Crystal record: CsK2MnO4 (I-42m)

The starting structure is a calculated one, made by putting other elements into a structure from the Materials Project or the Crystallography Open Database and relaxing it with the learned potential PET-OMat.

Method
Structure relaxed by HSE06 in the program VASP. Also run on that structure: optB86b-vdW+U+SOC (VASP; U = 4.5 eV on Mn d). Relaxed separately: r2SCAN (VASP).

Computing times, on virtual CPUs of a shared Intel Xeon server
Method | k-points | One run
HSE06 (VASP) | 3×3×3 | 6.7 min on 16 CPUs
r2SCAN (VASP) | 5×5×5 | 5.2 min on 2 CPUs
optB86b-vdW+U+SOC (VASP) | 5×5×5 | 5.3 min on 4 CPUs
mBJ (VASP) | 5×5×5 | 21 min on 1 CPU
RS-DDH (VASP) | 3×3×3 | 3.4 min on 16 CPUs
One run is the wall time to compute the 8-atom cell from scratch, at fixed geometry with those k-points, plus any analysis of its bands, orbitals and charges, which differs between methods. One run of RS-DDH (VASP) leaves out the run for its permittivity. Semilocal runs correct the energies, forces and stresses of HSE06 (VASP) for a coarse k-mesh, and a single run's time leaves them out.

The formation energy's elemental references include antiferromagnetic fcc Mn. The HSE06 k-mesh is coarse, which can put its gap about 0.05 eV off. Bulk CsK2MnO4 was computed with parallel spins. At its relaxed geometry under PBEsol, one antiparallel start ends within 15 meV per magnetic atom, so the true order is left open. That test may not hold for HSE06, which finds much larger moments.

Properties
Property | HSE06 | r2SCAN | optB86b-vdW+U+SOC
Band gap (eV) | 3.76 | 2.02 | 2.22
Formation energy (eV/atom) | −1.581 | −1.879 | n/a
Spin moment per atom (μB) | 0.25 | 0.25 | 0.25
Volume per atom (Å³) | 20.17 | 19.81 | n/a
Harmonic-mean electron mass (m_e) | n/a | 2.726 | n/a

The hybrid RS-DDH in the program VASP disagrees on the band gap, giving 5.20 eV. PBEsol+DMFT in the program w2dynamics has no result, as its Monte Carlo chains stayed in different states.

Structure
The crystal is tetragonal, I-42m (No. 121), with a = 6.420 Å, c = 7.830 Å. Its sites are O 8i (0.153, 0.153, 0.377); K 4d (0, 1/2, 1/4); Mn 2b (0, 0, 1/2); Cs 2a (0, 0, 0).